Computed properties of HfZr3C2N2 (Pmmm)

HfZr3C2N2 was modelled from HfTi3C2N2 (Pmmm; itself made from TiN by substitution) by replacing Ti by Zr.

Method
r2SCAN: meta-GGA DFT (our DFT code), gave the structure
PBEsol: plane-wave DFT (our DFT code), relaxed for itself

Computing times, on virtual CPUs of a shared Intel Xeon server
Method | k-points | One run
r2SCAN (our DFT code) | 12×8×6 | 2.4 min on 1 CPU
PBEsol (our DFT code) | 12×8×6 | 93 s on 1 CPU
MS1 (VASP) | 12×8×6 | not given
r2SCAN+SOC (our DFT code) | 12×8×6 | 3.6 min on 4 CPUs
HSE06 (our DFT code) | 10×7×5 | 88 s on 4 CPUs
HSE12 (our DFT code) | 10×7×5 | 1.8 min on 4 CPUs
One run is the wall time to compute the 8-atom cell from scratch, at fixed geometry with those k-points, plus any analysis of its bands, orbitals and charges, which differs between methods.

The formation energy's elemental references include diamond-cubic C. The resistivity is only the part that phonons cause in a perfect, ordered crystal, by the Boltzmann equation with harmonic phonons and no thermal expansion. In tests, half of 74 compounds measured 1.1 to 2 times r2SCAN's value, or 1.2 to 2.1 times PBEsol's, in part from their defects. A quarter measured more, carbides often several times as much, and a few about a third less than was computed. Spin-orbit coupling is left out, and can matter with Hf: in tests with Ta, W, Re, Ir and Pt, leaving it out put the resistivity 4 to 36% low. The mean over directions is the inverse of the mean conductivity, and is near a polycrystal's value.

Structure
The crystal is orthorhombic, Pmmm (No. 47), with a = 3.274 Å, b = 4.635 Å, c = 6.548 Å. Its sites are C 2s (1/2, 0, 0.246); N 1e (0, 1/2, 0), 1g (0, 1/2, 1/2); Zr 2t (1/2, 1/2, 0.251), 1c (0, 0, 1/2); Hf 1a (0, 0, 0).

Properties
Property | Method and value
Formation energy (eV/atom) | r2SCAN gives −1.572, PBEsol gives −1.491
Volume per atom (Å³) | r2SCAN gives 12.42, PBEsol gives 12.14
Resistivity from phonons at 300 K (mean over directions), in μΩ cm | r2SCAN gives 14.7, PBEsol gives 13.3
Bulk modulus (GPa) | PBEsol gives 258

It has no band gap in r2SCAN. It has none in HSE06 or HSE12 either.

Stability
At 0 K, r2SCAN finds no imaginary vibration in a supercell of 192 atoms.